Relaxed structures: ZrMo2ReS8

In ZrMo2ReS8, one Mo atom in 4 (site 2 of 2) was replaced by Fe, In or Bi. All runs used one cell of 24 atoms, in which the atoms and the lattice relaxed.

ZrMo2ReS8 (Pmm2), relaxed in r2SCAN+D3(BJ):
{"group": "Pmm2", "cell": {"a": 3.277, "b": 12.014, "c": 5.672}, "sites": [["Mo", "1a", 0, 0, 0.6623], ["Mo", "1b", 0, 0.5, 0.3291], ["Re", "1d", 0.5, 0.5, 0.8359], ["S", "2g", 0, 0.1358, 0.3448], ["S", "2g", 0, 0.3773, 0.6708], ["S", "2h", 0.5, 0.1277, 0.8181], ["S", "2h", 0.5, 0.3741, 0.1626], ["Zr", "1c", 0.5, 0, 0.1801]]}

ZrMo2ReS8 (Pmm2), relaxed in rVV10:
{"group": "Pmm2", "cell": {"a": 3.322, "b": 12.088, "c": 5.754}, "sites": [["Mo", "1a", 0, 0, 0.6636], ["Mo", "1b", 0, 0.5, 0.329], ["Re", "1d", 0.5, 0.5, 0.8361], ["S", "2g", 0, 0.1363, 0.3445], ["S", "2g", 0, 0.3758, 0.6703], ["S", "2h", 0.5, 0.129, 0.8187], ["S", "2h", 0.5, 0.3728, 0.1628], ["Zr", "1c", 0.5, 0, 0.1786]]}

ZrMo2ReS8 (Pmm2), relaxed in HSE06+D3(BJ):
{"group": "Pmm2", "cell": {"a": 3.214, "b": 11.617, "c": 5.58}, "sites": [["Mo", "1c", 0.5, 0, 0.6635], ["Mo", "1d", 0.5, 0.5, 0.3286], ["Re", "1b", 0, 0.5, 0.8356], ["S", "2g", 0, 0.1317, 0.8183], ["S", "2g", 0, 0.3698, 0.1624], ["S", "2h", 0.5, 0.1404, 0.346], ["S", "2h", 0.5, 0.3728, 0.6691], ["Zr", "1a", 0, 0, 0.1806]]}

Fe substituting for Mo (site 2 of 2) in ZrMo2ReS8 (Pmm2), 1 in 4, relaxed in r2SCAN+D3(BJ):
{"group": "Amm2", "cell": {"a": 12.001, "b": 6.559, "c": 11.221}, "sites": [["Fe", "2a", 0, 0, 0.8295], ["Mo", "2a", 0, 0, 0.3301], ["Mo", "2b", 0.5, 0, 0.1651], ["Mo", "2b", 0.5, 0, 0.6654], ["Re", "4e", 0.5, 0.2497, 0.9186], ["S", "4c", 0.1312, 0, 0.6773], ["S", "4c", 0.1353, 0, 0.1739], ["S", "4c", 0.3769, 0, 0.3365], ["S", "4c", 0.3769, 0, 0.8365], ["S", "8f", 0.1239, 0.2408, 0.9054], ["S", "8f", 0.3736, 0.2498, 0.5824], ["Zr", "4d", 0, 0.2496, 0.0866]]}

Fe substituting for Mo (site 2 of 2) in ZrMo2ReS8 (Pmm2), 1 in 4, relaxed in rVV10:
{"group": "Amm2", "cell": {"a": 12.068, "b": 6.651, "c": 11.381}, "sites": [["Fe", "2a", 0, 0, 0.8296], ["Mo", "2a", 0, 0, 0.3304], ["Mo", "2b", 0.5, 0, 0.165], ["Mo", "2b", 0.5, 0, 0.6655], ["Re", "4e", 0.5, 0.2496, 0.4184], ["S", "4c", 0.1323, 0, 0.6769], ["S", "4c", 0.136, 0, 0.1736], ["S", "4c", 0.3753, 0, 0.3359], ["S", "4c", 0.3755, 0, 0.8364], ["S", "8f", 0.1251, 0.2412, 0.9061], ["S", "8f", 0.3722, 0.2497, 0.5824], ["Zr", "4d", 0, 0.2498, 0.0866]]}

Fe substituting for Mo (site 2 of 2) in ZrMo2ReS8 (Pmm2), 1 in 4, relaxed in HSE06+D3(BJ):
{"group": "Amm2", "cell": {"a": 11.604, "b": 6.426, "c": 11.019}, "sites": [["Fe", "2a", 0, 0, 0.8291], ["Mo", "2a", 0, 0, 0.331], ["Mo", "2b", 0.5, 0, 0.1651], ["Mo", "2b", 0.5, 0, 0.6653], ["Re", "4e", 0.5, 0.25, 0.4186], ["S", "4c", 0.1364, 0, 0.6777], ["S", "4c", 0.1396, 0, 0.1743], ["S", "4c", 0.372, 0, 0.3358], ["S", "4c", 0.3723, 0, 0.8359], ["S", "8f", 0.1285, 0.2407, 0.9056], ["S", "8f", 0.3691, 0.2498, 0.5825], ["Zr", "4d", 0, 0.2492, 0.5863]]}

In substituting for Mo (site 2 of 2) in ZrMo2ReS8 (Pmm2), 1 in 4, relaxed in r2SCAN+D3(BJ):
{"group": "Amm2", "cell": {"a": 12.062, "b": 6.749, "c": 11.347}, "sites": [["In", "2a", 0, 0, 0.8358], ["Mo", "2a", 0, 0, 0.3343], ["Mo", "2b", 0.5, 0, 0.1654], ["Mo", "2b", 0.5, 0, 0.6652], ["Re", "4e", 0.5, 0.2489, 0.4176], ["S", "4c", 0.1295, 0, 0.1732], ["S", "4c", 0.1403, 0, 0.6631], ["S", "4c", 0.3789, 0, 0.3363], ["S", "4c", 0.3793, 0, 0.8371], ["S", "8f", 0.1337, 0.2298, 0.4123], ["S", "8f", 0.376, 0.2499, 0.0821], ["Zr", "4d", 0, 0.2429, 0.5835]]}

In substituting for Mo (site 2 of 2) in ZrMo2ReS8 (Pmm2), 1 in 4, relaxed in rVV10:
{"group": "Amm2", "cell": {"a": 12.118, "b": 6.857, "c": 11.489}, "sites": [["In", "2a", 0, 0, 0.8368], ["Mo", "2a", 0, 0, 0.3336], ["Mo", "2b", 0.5, 0, 0.1656], ["Mo", "2b", 0.5, 0, 0.6655], ["Re", "4e", 0.5, 0.2492, 0.4179], ["S", "4c", 0.1305, 0, 0.1717], ["S", "4c", 0.1414, 0, 0.6627], ["S", "4c", 0.3775, 0, 0.3366], ["S", "4c", 0.3778, 0, 0.8373], ["S", "8f", 0.1353, 0.2285, 0.4123], ["S", "8f", 0.3746, 0.2499, 0.0827], ["Zr", "4d", 0, 0.2427, 0.5829]]}

In substituting for Mo (site 2 of 2) in ZrMo2ReS8 (Pmm2), 1 in 4, relaxed in HSE06+D3(BJ):
{"group": "Amm2", "cell": {"a": 11.667, "b": 6.641, "c": 11.134}, "sites": [["In", "2a", 0, 0, 0.8357], ["Mo", "2a", 0, 0, 0.3372], ["Mo", "2b", 0.5, 0, 0.1647], ["Mo", "2b", 0.5, 0, 0.6645], ["Re", "4e", 0.5, 0.2491, 0.4168], ["S", "4c", 0.1332, 0, 0.1752], ["S", "4c", 0.1451, 0, 0.6626], ["S", "4c", 0.3748, 0, 0.3355], ["S", "4c", 0.375, 0, 0.8361], ["S", "8f", 0.1387, 0.2315, 0.4126], ["S", "8f", 0.3718, 0.2498, 0.0819], ["Zr", "4d", 0, 0.2426, 0.5837]]}

Bi substituting for Mo (site 2 of 2) in ZrMo2ReS8 (Pmm2), 1 in 4, relaxed in r2SCAN+D3(BJ):
{"group": "Amm2", "cell": {"a": 12.088, "b": 6.841, "c": 11.413}, "sites": [["Bi", "2a", 0, 0, 0.8389], ["Mo", "2a", 0, 0, 0.3331], ["Mo", "2b", 0.5, 0, 0.1652], ["Mo", "2b", 0.5, 0, 0.6652], ["Re", "4e", 0.5, 0.2493, 0.4174], ["S", "4c", 0.1287, 0, 0.1707], ["S", "4c", 0.1417, 0, 0.6584], ["S", "4c", 0.3803, 0, 0.3365], ["S", "4c", 0.3803, 0, 0.8374], ["S", "8f", 0.1348, 0.2168, 0.4155], ["S", "8f", 0.3772, 0.2499, 0.0821], ["Zr", "4d", 0, 0.2421, 0.5833]]}

Bi substituting for Mo (site 2 of 2) in ZrMo2ReS8 (Pmm2), 1 in 4, relaxed in rVV10:
{"group": "Amm2", "cell": {"a": 12.138, "b": 6.936, "c": 11.6}, "sites": [["Bi", "2a", 0, 0, 0.8382], ["Mo", "2a", 0, 0, 0.3333], ["Mo", "2b", 0.5, 0, 0.1652], ["Mo", "2b", 0.5, 0, 0.6652], ["Re", "4e", 0.5, 0.2498, 0.4174], ["S", "4c", 0.1296, 0, 0.1711], ["S", "4c", 0.1434, 0, 0.6569], ["S", "4c", 0.3787, 0, 0.837], ["S", "4c", 0.3788, 0, 0.3364], ["S", "8f", 0.1362, 0.2167, 0.4162], ["S", "8f", 0.3758, 0.2497, 0.0822], ["Zr", "4d", 0, 0.2418, 0.5834]]}

Bi substituting for Mo (site 2 of 2) in ZrMo2ReS8 (Pmm2), 1 in 4, relaxed in HSE06+D3(BJ):
{"group": "Amm2", "cell": {"a": 11.683, "b": 6.726, "c": 11.187}, "sites": [["Bi", "2a", 0, 0, 0.8394], ["Mo", "2a", 0, 0, 0.3341], ["Mo", "2b", 0.5, 0, 0.1646], ["Mo", "2b", 0.5, 0, 0.6651], ["Re", "4e", 0.5, 0.2488, 0.4172], ["S", "4c", 0.1326, 0, 0.1712], ["S", "4c", 0.1465, 0, 0.6595], ["S", "4c", 0.3761, 0, 0.3355], ["S", "4c", 0.3762, 0, 0.8371], ["S", "8f", 0.1397, 0.2173, 0.4152], ["S", "8f", 0.373, 0.2499, 0.0824], ["Zr", "4d", 0, 0.2414, 0.5827]]}
